Crystal record: PrMn4Co8 (I4/mmm)

The starting structure is Materials Project mp-1104566.

VASP relaxed the atoms and the lattice in PBE, with PBE PAW potentials (Mn_pv, Co, Pr_3), a 520 eV cutoff, Gaussian smearing of 0.1 eV and 6×6×6 k-points along the computed cell's own vectors. The spins are collinear and spin–orbit coupling is left out, so no moment has an orbital part. An atom's moment is the part within a sphere round it, so the atoms' moments needn't add up to the cell's. In a test, such moments on V to Ni lay typically 0.2 to 0.4 μB from measured ordered moments. In a test, a search of spin orders like the one below ended with antiparallel spins for three in four known antiferromagnets, and with parallel ones for seven in eight ferromagnets.

Computing times, on virtual CPUs of a shared Intel Xeon server
Method | k-points | Work | Runs | Total CPU time
PBE (VASP) | 6×6×6 | 1 cell of 13 atoms, relaxed | 6 | 11 h
A total includes any relaxation, mostly from another method's geometry, and further runs for band edges, spin states, other properties or references, whose cells and meshes can differ.

The 4f electrons of Pr are frozen in the core, as in Pr³⁺, so no computed moment includes theirs. By Hund's rules the free ion has 3.2 μB, from spin and orbit together, and a crystal's field can lower that. The PBE formation energy is against the pure elements, each relaxed by the same method, and has no fitted corrections. In a test on known compounds, such values lay typically 0.05 eV per atom from measured enthalpies, and over 0.18 in one case of ten.

Net spin moment of the 13-atom cell, without the 4f electrons of Pr: PBE gives 15.18 μB
Formation energy: PBE gives 0.064 eV/atom
Volume: PBE gives 12.50 Å³ per atom

In PBE the state given has parallel spins, and no gap or one of under 0.1 eV. Its spins started with sizes of 4 μB on Mn and 2.5 μB on Co. The crystal was first relaxed from a start with parallel spins, and two other patterns of signs were then tried at that geometry. The first state is the one given. The nearest other had antiparallel spins that cancel, and lay 23 meV per atom of Co or Mn above it. An order that wasn't tried may lie lower. The relaxation kept the symmetry of the atoms and their starting spins. Any distortions of under 0.02 Å were then averaged out.

As the formation energy is positive, the crystal is unstable against its elements in this method.

The crystal is tetragonal (I4/mmm). Its 13-atom cell in fractional coordinates:
a, b, c = 6.394, 6.394, 6.394 Å; α, β, γ = 97.27°, 97.27°, 138.33°
Mn 0 0 0.5
Mn 0.5 0.5 0.5
Mn 0 0.5 0
Mn 0.5 0 0
Co 0.3604 0 0.3604
Co 0.6396 0 0.6396
Co 0 0.6396 0.6396
Co 0 0.3604 0.3604
Co 0.2665 0.5 0.7665
Co 0.7335 0.5 0.2335
Co 0.5 0.7335 0.2335
Co 0.5 0.2665 0.7665
Pr 0 0 0

Spin moments in μB, without the 4f electrons of Pr, in the same order of atoms:
PBE: 1.19 1.19 1.19 1.19 1.46 1.46 1.46 1.46 1.26 1.26 1.26 1.26 −0.15